Relaxed structures from a DFT study of interstitial Cr in SiO2 (P3221)

They can include metastable forms and reference structures, such as a clean host or a free molecule. Learned potentials proposed many of the starting structures, and made any amorphous part.

A periodic cell (CrO48Si24, charge -2, atomic moments summing to 3.2 μB), relaxed in r2SCAN:
73
Lattice="-4.9196 -8.521 0 -9.8392 0 0 0 0 -10.8317" pbc="T T T"
O -12.076 -6.584 -10.761
Si -11.109 -2.211 -10.755
Si -6.022 -1.981 -10.714
Cr -12.013 -4.544 -10.618
O -7.1 -5.978 -10.23
O -9.53 -1.854 -10.207
O -4.563 -1.686 -10.099
O -4.745 -6.986 -9.757
O -9.588 -6.621 -9.685
O -7.042 -2.411 -9.55
O -1.968 -1.715 -9.167
Si -6.121 -6.489 -9.062
Si -11.07 -6.127 -9.056
Si -8.562 -2.192 -8.999
Si -3.502 -1.996 -8.894
O -11.699 -7.583 -8.47
O -3.826 -3.516 -8.365
O -6.781 -7.646 -8.189
O -8.972 -3.554 -8.223
O -5.788 -5.257 -8.078
O -8.493 -1.002 -7.888
O -3.842 -0.953 -7.671
O -10.649 -5.546 -7.517
Si -12.468 -8.344 -7.311
Si -4.889 -4.157 -7.34
Si -7.693 -8.405 -7.102
Si -9.9 -4.215 -7.084
O -5.824 -2.954 -6.838
O -13.439 -7.335 -6.486
O -10.934 -3.107 -6.51
O -8.6 -7.305 -6.366
O -6.533 -0.478 -6.211
O -4.16 -4.816 -6.049
O -1.778 -0.587 -6.025
O -8.927 -4.689 -5.866
Si -6.051 -1.903 -5.646
Si -3.641 -6.186 -5.365
Si -1.246 -1.969 -5.389
Si -8.568 -6.138 -5.271
O -7.054 -6.046 -4.737
O -12.034 -5.927 -4.708
O -7.172 -2.596 -4.735
O -9.653 -1.717 -4.699
O -4.727 -1.711 -4.746
O -2.292 -2.507 -4.279
O -4.619 -6.665 -4.163
O -9.569 -6.597 -4.091
Si -8.469 -2.382 -3.825
Si -3.719 -2.231 -3.595
Si -6.105 -6.542 -3.543
Si -11.046 -6.348 -3.5
O -8.832 -3.825 -3.208
O -6.607 -7.927 -2.909
O -4.248 -3.616 -2.933
O -11.572 -7.697 -2.816
O -8.051 -1.362 -2.678
O -3.631 -1.098 -2.463
O -6.136 -5.382 -2.415
O -10.978 -5.137 -2.441
Si -9.827 -4.082 -1.934
Si -5.124 -4.317 -1.766
Si -7.522 -0.121 -1.841
Si -2.632 -0.044 -1.728
O -10.44 -2.674 -1.563
O -13.773 -7.854 -1.326
O -8.487 -7.372 -1.151
O -5.92 -3.208 -0.943
O -4.163 -5.188 -0.784
O -8.974 -4.83 -0.774
O -6.567 -0.691 -0.675
O -1.781 -0.714 -0.584
Si -13.638 -6.705 -0.199
Si -8.584 -6.209 -0.027

A periodic cell (CrO108Si54, charge -2, atomic moments summing to 3.2 μB), relaxed in r2SCAN:
163
Lattice="7.3794 -4.2605 -10.8317 0 8.521 -10.8317 7.3794 4.2605 10.8317" pbc="T T T"
O 8.75 5.344 -17.401
O 5.622 3.614 -16.819
Si 6.236 2.224 -16.277
O 7.683 2.484 -15.619
O 7.63 5.933 -15.135
Si 6.196 6.259 -14.465
Si 8.672 1.99 -14.435
Si 11.105 6.255 -14.424
O 8.16 0.601 -13.794
O 5.605 4.911 -13.802
O 10.59 4.867 -13.79
O 6.357 7.433 -13.391
O 8.707 3.116 -13.277
O 11.177 7.364 -13.252
Si 4.708 4.138 -12.701
Si 7.298 -0.034 -12.584
Si 9.654 4.251 -12.62
O 3.425 5.024 -12.227
O 6.362 1.089 -11.923
O 8.736 5.378 -11.949
O 3.285 7.677 -11.656
O 8.219 7.913 -11.605
O 8.28 -0.636 -11.455
O 5.668 3.575 -11.531
O 10.619 3.598 -11.507
O 13.125 7.91 -11.528
Si 3.677 6.164 -11.108
O 5.246 6.189 -10.902
Si 6.244 2.262 -10.815
Si 8.656 6.566 -10.835
Cr 5.307 8.183 -10.573
O 10.164 6.817 -10.261
O 7.693 2.546 -10.159
O 2.764 5.899 -9.807
O 7.721 -2.499 -9.652
O 10.162 1.763 -9.682
O 12.604 6.076 -9.676
O 5.246 1.755 -9.65
O 7.715 6.139 -9.617
Si 1.384 6.252 -9.073
Si 11.124 6.31 -9.075
Si 6.255 -2.28 -9.014
Si 3.79 2.038 -9.017
Si 8.717 2.017 -9.02
Si 6.222 6.606 -8.978
O 10.587 4.922 -8.452
O 5.607 5.109 -8.487
O 8.187 0.623 -8.403
O 13.145 9.13 -8.311
O 8.247 9.132 -8.207
O 3.375 9.298 -8.244
O 1.574 7.391 -7.95
O 6.287 -1.113 -7.897
O 3.883 3.19 -7.9
O 11.208 7.402 -7.884
O 8.819 3.105 -7.827
O 6.607 7.146 -7.424
Si 4.822 4.381 -7.311
Si 7.241 0.011 -7.244
Si 9.697 4.328 -7.241
Si 2.417 8.547 -7.203
Si 12.135 8.523 -7.197
Si 7.364 8.488 -7.021
O 13.725 5.483 -6.702
O 6.34 1.185 -6.622
O 8.746 5.45 -6.596
O 11.195 9.674 -6.583
O 11.316 1.323 -6.529
O 3.822 5.4 -6.542
O 6.328 9.587 -6.446
O 5.799 3.716 -6.183
O 8.128 -0.661 -6.076
O 3.196 -0.608 -6.077
O 10.7 3.807 -6.078
O 0.728 3.656 -6.043
O 3.292 7.91 -6
O 8.381 8.019 -5.829
Si 6.247 2.334 -5.486
Si 3.728 -1.981 -5.429
Si 8.653 -2.038 -5.427
Si 1.268 2.268 -5.418
Si 11.208 2.437 -5.397
Si 3.787 6.505 -5.375
Si 8.731 6.51 -5.374
O 5.189 -1.752 -4.797
O 10.096 -1.784 -4.754
O 2.715 2.518 -4.772
O 7.68 2.537 -4.774
O 10.225 6.564 -4.775
O 12.648 2.679 -4.706
O 5.223 6.676 -4.678
O 5.182 1.825 -4.387
O 10.187 1.928 -4.273
O 12.68 5.795 -4.326
O 10.101 10.319 -4.26
O 2.75 6.021 -4.23
O 7.714 5.994 -4.225
O 5.196 10.316 -4.214
Si 11.232 6.02 -3.653
Si 3.77 2.022 -3.649
Si 8.708 2.003 -3.643
Si 13.6 2.025 -3.58
Si 8.638 10.555 -3.626
Si 6.261 6.184 -3.546
O 8.363 0.504 -3.165
O 3.261 0.616 -3.02
O 12.986 0.646 -3.012
O 10.698 4.665 -2.971
O 8.11 9.18 -2.976
O 5.807 4.805 -2.857
O 3.839 3.12 -2.483
O 11.359 7.122 -2.51
O 8.686 11.699 -2.482
O 8.744 3.054 -2.415
O 6.315 7.347 -2.419
O 13.748 3.05 -2.343
Si 7.341 0.07 -1.964
Si 2.343 -0.02 -1.854
Si 12.115 -0.002 -1.809
Si 9.701 4.177 -1.784
Si 7.231 8.511 -1.799
Si 4.831 4.151 -1.718
O 6.519 1.348 -1.529
O 3.872 5.355 -1.172
O 8.829 5.41 -1.212
O 1.526 1.119 -1.071
O 11.182 1.112 -1.122
O 6.298 9.644 -1.13
O 8.188 7.894 -0.655
O 10.602 3.601 -0.571
O 5.618 3.483 -0.522
Si 3.787 6.486 -0.032
Si 8.716 6.505 -0.026
Si 6.242 10.799 -0.004
Si 11.12 2.212 0.063
Si 1.417 2.26 0.072
Si 6.055 1.986 0.183
O 7.666 2.31 0.619
O 5.244 6.774 0.596
O 10.163 6.76 0.635
O 12.612 2.42 0.651
O 2.839 2.536 0.749
O 7.696 11.036 0.657
O 7.692 6 1.121
O 10.155 1.729 1.252
Si 8.638 1.957 1.821
O 5.382 2.456 1.776
Si 6.235 6.273 1.769
Si 3.83 2.232 2.011
O 8.259 9.148 2.448
O 10.628 4.933 2.477
O 5.665 4.978 2.499
O 8.716 3.167 2.915
O 6.33 7.445 2.882
O 3.508 3.364 3.154
Si 4.71 4.339 3.632
Si 9.649 4.281 3.584
Si 7.265 8.55 3.564
O 8.717 5.429 4.235
O 5.635 3.619 4.752
Si 6.189 2.272 5.429
O 7.642 2.578 6.063
O 7.658 5.999 6.58

A periodic cell (CrO48Si24, charge -1, atomic moments summing to 3.8 μB), relaxed in r2SCAN:
73
Lattice="-4.9196 -8.521 0 -9.8392 0 0 0 0 -10.8317" pbc="T T T"
Si -13.402 -6.3 -10.824
Si -8.659 -5.968 -10.328
O -4.651 -1.805 -10.275
O -9.58 -1.511 -10.285
O -11.976 -5.993 -10.165
O -7.023 -5.93 -10.125
O -7.164 -2.39 -9.763
O -2.164 -2.45 -9.8
O -4.59 -6.785 -9.681
Si -3.602 -2.273 -9.109
Si -8.608 -2.037 -9.1
Si -6.033 -6.535 -9.011
Si -10.902 -6.395 -8.958
O -9.327 -5.707 -8.784
O -4.156 -3.647 -8.477
O -6.56 -7.924 -8.374
O -9.199 -3.334 -8.433
O -11.267 -7.815 -8.22
O -3.543 -1.152 -7.952
O -8.425 -0.875 -7.998
O -5.918 -5.464 -7.802
O -11.355 -5.262 -7.812
Si -10.044 -4.332 -7.45
Si -5.042 -4.235 -7.256
Si -12.365 -8.396 -7.202
Si -2.598 -0.047 -7.239
O -10.909 -3.157 -6.669
O -6.023 -3.08 -6.694
O -8.455 -7.451 -6.574
O -13.259 -7.227 -6.556
O -9.054 -4.898 -6.261
O -1.704 -0.71 -6.075
O -4.119 -4.739 -6.034
O -6.667 -0.636 -6.007
Si -8.565 -6.233 -5.52
Si -11.008 -2.122 -5.486
Si -6.095 -2.034 -5.464
Si -3.577 -6.12 -5.396
O -7.125 -6.002 -4.817
O -9.575 -1.865 -4.781
O -4.626 -1.843 -4.828
O -12.048 -5.812 -4.615
O -9.621 -6.68 -4.391
O -2.188 -2.721 -4.381
O -4.64 -6.721 -4.337
O -7.078 -2.591 -4.31
Si -6.118 -6.61 -3.706
Si -3.625 -2.47 -3.717
Si -8.533 -2.345 -3.66
Si -10.973 -6.431 -3.577
O -6.551 -8.086 -3.22
O -11.559 -7.85 -3.053
O -4.26 -3.822 -3.098
O -8.97 -3.716 -2.946
O -3.431 -1.445 -2.508
O -8.455 -1.176 -2.536
O -6.054 -5.599 -2.437
O -10.806 -5.431 -2.316
Si -2.67 -0.076 -2.065
Si -5.115 -4.428 -1.865
Si -7.53 -0.029 -1.916
O -8.675 -7.501 -1.791
Si -9.89 -4.236 -1.713
O -6.041 -3.288 -1.181
O -10.853 -3.017 -1.246
O -13.321 -7.474 -1.113
O -6.468 -0.726 -0.876
O -1.768 -0.524 -0.768
O -4.105 -4.967 -0.727
O -8.973 -4.644 -0.457
Cr -9.836 -7.85 -0.213
Si -6.104 -2.117 -0.09
Si -1.172 -1.869 -0.118

A periodic cell (CrO108Si54, charge -1, atomic moments summing to 3.8 μB), relaxed in r2SCAN:
163
Lattice="7.3794 -4.2605 -10.8317 0 8.521 -10.8317 7.3794 4.2605 10.8317" pbc="T T T"
O 8.718 5.383 -17.424
O 5.811 3.706 -16.941
Si 6.234 2.296 -16.264
O 7.653 2.471 -15.529
O 7.667 6.031 -15.1
Si 8.682 1.954 -14.387
Si 6.224 6.242 -14.418
Si 11.08 6.152 -14.446
O 8.378 0.437 -13.934
O 10.485 4.789 -13.829
O 5.748 4.852 -13.771
O 6.305 7.37 -13.265
O 8.66 3.012 -13.154
O 11.198 7.218 -13.233
Si 7.256 -0.148 -12.894
O 6.059 0.854 -12.828
Si 9.611 4.188 -12.592
Si 4.864 4.298 -12.524
O 3.846 5.475 -12.046
O 8.729 5.37 -11.937
O 8.093 -0.532 -11.523
O 10.631 3.628 -11.466
O 8.169 7.881 -11.455
O 13.104 7.871 -11.482
O 3.182 7.938 -11.434
O 5.809 3.931 -11.28
Cr 4.96 0.719 -11.187
Si 8.657 -1.899 -10.892
Si 11.143 2.259 -10.783
Si 8.645 6.49 -10.778
Si 3.759 6.553 -10.846
Si 6.189 2.54 -10.416
O 5.21 6.859 -10.219
O 7.806 2.754 -10.091
O 10.101 6.736 -10.119
O 7.671 -2.451 -9.726
O 2.778 5.999 -9.683
O 10.188 1.814 -9.56
O 7.621 6.043 -9.61
O 12.593 6.043 -9.636
Si 6.219 -2.232 -9.076
Si 1.334 6.224 -9.01
Si 11.141 6.266 -8.978
Si 6.151 6.356 -9.004
Si 8.717 2.103 -8.943
Si 3.912 2.154 -8.917
O 5.492 2.653 -8.893
O 8.124 0.709 -8.373
O 3.174 9.187 -8.441
O 13.06 9.174 -8.433
O 3.56 0.687 -8.271
O 10.657 4.881 -8.318
O 5.507 5.112 -8.259
O 8.251 9.193 -8.323
O 6.276 -1.105 -7.925
O 6.27 7.538 -7.912
O 1.415 7.338 -7.841
O 11.233 7.395 -7.824
O 8.828 3.121 -7.681
O 3.511 3.247 -7.708
Si 7.205 0.03 -7.238
Si 4.626 4.289 -7.177
Si 2.312 8.534 -7.242
Si 7.239 8.597 -7.21
Si 12.181 8.555 -7.223
Si 9.764 4.294 -7.104
O 11.15 1.17 -6.571
O 13.715 5.442 -6.599
O 11.234 9.683 -6.568
O 6.309 9.765 -6.615
O 6.256 1.09 -6.498
O 8.879 5.474 -6.461
O 3.751 5.424 -6.415
O 8.164 -0.634 -6.112
O 5.643 3.636 -6.081
O 3.301 7.989 -6.089
O 3.23 -0.608 -6.005
O 0.728 3.597 -6.021
O 10.739 3.695 -5.96
O 8.098 7.934 -6.015
Si 1.336 2.191 -5.518
Si 3.743 -1.999 -5.384
Si 8.663 -2.007 -5.441
Si 6.184 2.281 -5.416
Si 11.163 2.256 -5.371
Si 3.774 6.625 -5.363
Si 8.682 6.601 -5.321
O 10.116 -1.78 -4.774
O 2.742 2.454 -4.776
O 7.656 2.52 -4.78
O 5.252 6.866 -4.758
O 5.191 -1.778 -4.721
O 12.64 2.355 -4.745
O 10.062 6.978 -4.585
O 12.472 6.099 -4.41
O 5.159 10.18 -4.271
O 10.085 10.275 -4.256
O 5.222 1.802 -4.206
O 10.121 1.802 -4.218
O 7.661 6.019 -4.209
O 2.799 6.241 -4.147
Si 13.711 1.697 -3.726
Si 3.743 1.994 -3.6
Si 8.645 2.024 -3.609
Si 6.198 6.285 -3.587
Si 11.149 6.348 -3.552
Si 8.645 10.531 -3.581
O 13.108 0.322 -3.118
O 3.261 0.593 -2.961
O 5.608 4.911 -2.986
O 10.539 4.944 -3.013
O 8.154 0.643 -2.937
O 8.137 9.149 -2.925
O 14.028 2.666 -2.506
O 3.781 3.112 -2.428
O 8.679 3.161 -2.449
O 6.297 7.356 -2.382
O 8.727 11.662 -2.429
O 11.349 7.346 -2.297
Si 12.185 -0.144 -1.878
Si 2.292 0.028 -1.798
Si 7.229 -0.011 -1.779
Si 4.719 4.262 -1.801
Si 9.653 4.286 -1.844
Si 7.238 8.499 -1.752
O 11.286 1.077 -1.32
O 1.392 1.216 -1.2
O 6.284 1.119 -1.128
O 3.796 5.37 -1.088
O 6.289 9.625 -1.101
O 8.827 5.391 -1.034
O 10.694 3.557 -0.801
O 5.718 3.641 -0.687
O 8.199 7.893 -0.608
Si 11.153 2.142 -0.13
Si 6.205 2.27 0
Si 6.236 10.764 0.038
Si 8.749 6.55 0.105
O 12.57 2.466 0.57
O 2.73 2.598 0.613
O 5.248 6.748 0.643
O 7.656 2.503 0.661
O 7.69 11.008 0.68
O 10.169 6.857 0.774
O 10.103 1.643 0.97
O 5.177 1.813 1.155
O 7.697 6.025 1.217
Si 8.734 2.001 1.75
Si 3.71 2.054 1.776
Si 6.229 6.261 1.833
O 5.691 4.885 2.493
O 8.181 9.104 2.454
O 8.984 3.175 2.811
O 3.782 3.147 2.966
O 6.262 7.395 2.984
Si 4.713 4.281 3.632
Si 9.857 4.307 3.553
Si 7.234 8.514 3.625
O 8.847 5.448 4.062
O 5.597 3.654 4.837
Si 6.164 2.273 5.45
O 7.61 2.509 6.115
O 7.711 5.692 6.329

A periodic cell (CrO48Si24, charge -1, atomic moments summing to 3.9 μB), relaxed in r2SCAN:
73
Lattice="-4.9196 -8.521 0 -9.8392 0 0 0 0 -10.8317" pbc="T T T"
Si -8.59 -6.123 -10.8
O -4.271 -2.938 -10.818
Si -5.776 -2.252 -10.793
Si -1.133 -1.95 -10.819
O -9.461 -1.775 -10.256
O -12.245 -5.708 -10.191
O -7.205 -5.952 -10.02
O -9.761 -6.512 -9.704
O -6.993 -2.6 -9.698
O -4.726 -6.768 -9.635
O -2.076 -2.415 -9.622
Si -3.721 -2.306 -9.253
Cr -4.97 -0.174 -9.273
Si -8.432 -2.25 -9.106
Si -11.22 -6.145 -9.045
Si -6.147 -6.502 -8.919
O -11.613 -7.594 -8.386
O -4.069 -3.725 -8.414
O -6.663 -7.891 -8.296
O -9.011 -3.561 -8.349
O -8.372 -1.054 -7.996
O -11.083 -5.076 -7.874
O -5.999 -5.392 -7.764
O -3.386 -1.403 -7.686
Si -12.472 -8.423 -7.252
Si -5.004 -4.22 -7.232
Si -9.982 -4.103 -7.188
Si -2.655 -0.1 -7.163
O -8.667 -7.503 -6.651
O -5.926 -3.046 -6.606
O -13.45 -7.362 -6.549
O -10.738 -2.924 -6.426
O -6.546 -0.528 -6.155
O -9.124 -4.956 -6.126
O -4.108 -4.836 -6.016
O -1.69 -0.466 -5.901
Si -8.625 -6.357 -5.509
Si -6.053 -1.919 -5.47
Si -3.643 -6.235 -5.379
Si -1.143 -1.837 -5.263
O -7.111 -6.216 -5.004
O -12.013 -6.072 -4.735
O -4.659 -1.654 -4.71
O -9.582 -1.507 -4.533
O -7.143 -2.426 -4.392
O -9.553 -6.762 -4.246
O -4.653 -6.725 -4.227
O -2.197 -2.44 -4.196
Si -6.165 -6.463 -3.724
Si -10.996 -6.527 -3.563
Si -8.497 -2.207 -3.557
Si -3.658 -2.18 -3.546
O -9.099 -3.621 -3.059
O -11.478 -7.893 -2.869
O -6.62 -7.76 -2.885
O -4.195 -3.546 -2.901
O -6.267 -5.141 -2.837
O -10.921 -5.377 -2.429
O -3.555 -1.02 -2.428
O -8.256 -1.258 -2.286
Si -5.268 -4.253 -1.898
Si -10.005 -4.181 -1.845
Si -7.535 -8.433 -1.742
Si -7.284 -0.148 -1.641
O -6.316 -3.246 -1.219
O -10.928 -3.028 -1.212
O -8.486 -7.306 -1.058
O -4.49 -5.394 -1.049
O -13.139 -7.675 -0.797
O -9.05 -4.762 -0.67
O -6.167 -0.773 -0.662
O -1.637 -0.544 -0.629
Si -3.755 -6.348 -0.022

A periodic cell (CrO108Si54, charge -1, atomic moments summing to 3.8 μB), relaxed in r2SCAN:
163
Lattice="7.3794 -4.2605 -10.8317 0 8.521 -10.8317 7.3794 4.2605 10.8317" pbc="T T T"
O 8.742 5.411 -17.435
O 5.681 3.913 -16.749
Si 6.3 2.539 -16.158
O 7.693 2.818 -15.405
O 7.599 6.018 -15.15
Si 6.157 6.26 -14.474
Si 11.117 6.261 -14.47
Si 8.69 2.066 -14.374
O 8.081 0.664 -13.862
O 5.605 4.877 -13.858
O 10.595 4.867 -13.861
O 6.287 7.3 -13.25
O 11.244 7.345 -13.275
O 8.807 3.071 -13.124
Si 7.234 0.002 -12.659
Si 4.724 4.245 -12.655
Si 9.816 4.211 -12.605
O 6.266 1.112 -11.995
O 3.8 5.376 -11.974
O 8.932 5.335 -11.866
O 10.881 3.548 -11.608
O 8.208 -0.586 -11.511
O 5.706 3.629 -11.526
O 8.228 7.837 -11.531
O 3.194 7.86 -11.401
O 13.102 7.885 -11.446
Si 6.236 2.257 -10.856
Si 3.732 6.472 -10.784
Si 8.728 6.507 -10.787
O 7.712 2.486 -10.254
O 5.204 6.706 -10.171
O 10.129 6.844 -10.055
O 10.191 1.658 -9.822
O 7.709 -2.475 -9.723
O 5.252 1.793 -9.661
O 7.679 6.01 -9.665
O 2.757 5.941 -9.612
O 12.607 6.116 -9.572
Si 6.259 -2.219 -9.073
Si 3.768 2.012 -9.058
Si 8.78 1.997 -9.141
Si 1.293 6.175 -8.96
Si 6.225 6.248 -9.007
Si 11.166 6.419 -8.913
Cr 12.37 3.64 -8.62
O 8.256 0.667 -8.393
O 3.192 9.114 -8.428
O 8.188 9.164 -8.387
O 5.731 4.876 -8.325
O 13.143 9.212 -8.345
O 10.73 5.037 -8.168
O 6.321 -1.051 -7.965
O 8.866 3.189 -8.043
O 3.806 3.148 -7.907
O 6.3 7.405 -7.885
O 1.384 7.325 -7.821
O 11.236 7.538 -7.771
Si 7.263 0.058 -7.281
Si 4.725 4.269 -7.21
Si 9.667 4.274 -7.183
Si 2.296 8.511 -7.229
Si 7.239 8.542 -7.235
Si 12.173 8.7 -7.162
O 6.318 1.211 -6.672
O 11.314 1.177 -6.699
O 3.789 5.43 -6.599
O 8.667 5.377 -6.575
O 6.315 9.688 -6.593
O 11.198 9.866 -6.634
O 13.978 5.816 -6.54
O 8.127 -0.607 -6.09
O 3.261 7.944 -6.064
O 8.15 7.892 -6.064
O 3.098 -0.499 -6.008
O 5.595 3.629 -6.004
O 10.525 3.593 -6.008
O 1.063 3.868 -5.905
Si 11.127 2.19 -5.458
Si 1.31 2.333 -5.465
Si 8.642 -1.989 -5.442
Si 3.689 -1.871 -5.407
Si 6.196 2.245 -5.437
Si 3.742 6.541 -5.425
Si 8.642 6.505 -5.406
O 5.15 -1.654 -4.755
O 10.073 -1.734 -4.752
O 2.794 2.287 -4.842
O 7.648 2.517 -4.8
O 5.214 6.729 -4.802
O 10.123 6.717 -4.804
O 12.45 2.459 -4.608
O 10.048 1.57 -4.413
O 5.25 1.607 -4.297
O 2.728 6.079 -4.262
O 12.633 6.144 -4.278
O 5.176 10.298 -4.319
O 10.098 10.303 -4.262
O 7.657 6.01 -4.232
Si 3.785 1.847 -3.662
Si 8.666 1.942 -3.681
Si 13.598 1.978 -3.605
Si 6.184 6.239 -3.601
Si 11.16 6.261 -3.648
Si 8.646 10.522 -3.585
O 3.306 0.473 -2.956
O 8.086 0.604 -2.996
O 10.727 4.833 -3.046
O 5.647 4.866 -2.965
O 13.166 0.561 -2.946
O 8.134 9.14 -2.94
O 3.802 3.018 -2.576
O 8.854 3.069 -2.541
O 6.243 7.413 -2.498
O 11.161 7.361 -2.46
O 13.709 3.072 -2.418
O 8.726 11.621 -2.403
Si 4.649 4.196 -1.862
Si 9.757 4.235 -1.898
Si 7.223 -0.065 -1.803
Si 2.323 -0.04 -1.779
Si 12.189 -0.033 -1.806
Si 7.197 8.492 -1.784
O 3.51 5.238 -1.37
O 8.835 5.408 -1.305
O 11.235 1.114 -1.19
O 1.433 1.174 -1.204
O 6.267 0.995 -1.086
O 6.276 9.632 -1.093
O 5.557 3.445 -0.751
O 10.661 3.632 -0.703
O 8.137 7.832 -0.654
Si 3.873 6.339 -0.176
O 5.449 5.909 -0.113
Si 8.709 6.44 -0.056
Si 6.175 2.185 -0.001
Si 11.151 2.25 -0.042
Si 1.355 2.293 -0.039
Si 6.244 10.773 0.048
O 2.798 2.515 0.635
O 7.647 2.482 0.601
O 12.609 2.478 0.6
O 10.177 6.735 0.569
O 7.707 10.979 0.685
O 10.125 1.792 1.119
O 7.773 5.805 1.08
O 5.227 1.701 1.218
Si 6.156 6.049 1.408
Si 3.764 1.987 1.822
Si 8.668 2.038 1.774
O 5.776 4.647 2.263
O 10.642 4.892 2.442
O 8.113 9.065 2.503
O 8.735 3.163 2.931
O 3.82 3.071 3.018
Si 4.841 4.25 3.502
Si 9.616 4.352 3.575
O 6.164 7.571 3.825
Si 7.291 8.653 3.88
O 8.681 5.546 4.123
O 5.733 3.676 4.735
Si 6.216 2.295 5.391
O 7.647 2.524 6.095
O 7.635 6.078 6.485

A periodic cell (CrO48Si24, charge -1, atomic moments summing to 3.9 μB), relaxed in r2SCAN:
73
Lattice="-4.9196 -8.521 0 -9.8392 0 0 0 0 -10.8317" pbc="T T T"
Si -8.393 -6.274 -10.762
Cr -4.951 -8.231 -10.692
Si -3.673 -6.156 -10.593
O -11.864 -6.103 -10.267
O -6.945 -5.973 -10.174
O -9.707 -1.934 -10.177
O -4.674 -1.703 -10.212
O -7.157 -2.515 -9.832
O -2.351 -2.796 -9.718
O -9.419 -6.746 -9.609
Si -10.928 -6.559 -9.056
Si -5.693 -6.227 -9.082
O -4.194 -5.488 -9.053
Si -8.555 -2.344 -9.073
Si -3.66 -2.107 -9.022
O -11.441 -7.96 -8.413
O -9.035 -3.714 -8.397
O -3.139 -0.767 -8.314
O -6.015 -7.646 -8.247
O -8.457 -1.178 -7.962
O -6.265 -5.152 -7.9
O -4.379 -3.021 -7.942
O -10.894 -5.469 -7.843
Si -7.184 -8.319 -7.377
Si -7.5 -0.053 -7.289
Si -9.974 -4.309 -7.219
Si -5.207 -4.191 -7.173
O -8.202 -7.241 -6.741
O -13.336 -7.447 -6.608
O -10.892 -3.12 -6.624
O -4.17 -4.933 -6.156
O -6.223 -3.324 -6.229
O -6.59 -0.713 -6.136
O -1.601 -0.612 -6.139
O -9.062 -4.869 -6.01
Si -13.468 -6.288 -5.496
Si -8.47 -6.277 -5.488
Si -10.952 -1.988 -5.472
Si -6.113 -2.018 -5.324
O -12.02 -6.015 -4.821
O -9.501 -1.78 -4.795
O -4.595 -1.761 -4.837
O -7.131 -6.035 -4.633
O -9.571 -6.973 -4.525
O -4.642 -6.819 -4.344
O -2.126 -2.451 -4.301
O -7.042 -2.285 -4.034
Si -10.957 -6.635 -3.773
Si -3.601 -2.266 -3.677
Si -6.03 -6.556 -3.573
Si -8.562 -2.17 -3.535
O -11.509 -8.006 -3.136
O -4.095 -3.656 -3.047
O -6.521 -7.953 -2.897
O -9.031 -3.578 -2.912
O -10.693 -5.567 -2.598
O -3.574 -1.138 -2.51
O -5.889 -5.449 -2.419
O -8.619 -1.018 -2.398
Si -12.453 -8.42 -1.879
Si -9.914 -4.397 -1.842
Si -4.955 -4.276 -1.81
Si -2.606 -0.071 -1.806
O -13.244 -7.171 -1.307
O -10.998 -3.395 -1.179
O -5.939 -3.118 -1.235
O -8.364 -7.452 -1.062
O -6.601 -0.616 -0.759
O -8.965 -4.946 -0.666
O -3.973 -4.777 -0.67
O -1.724 -0.884 -0.68
Si -6.088 -1.989 -0.1
Si -11.154 -2.325 -0.01
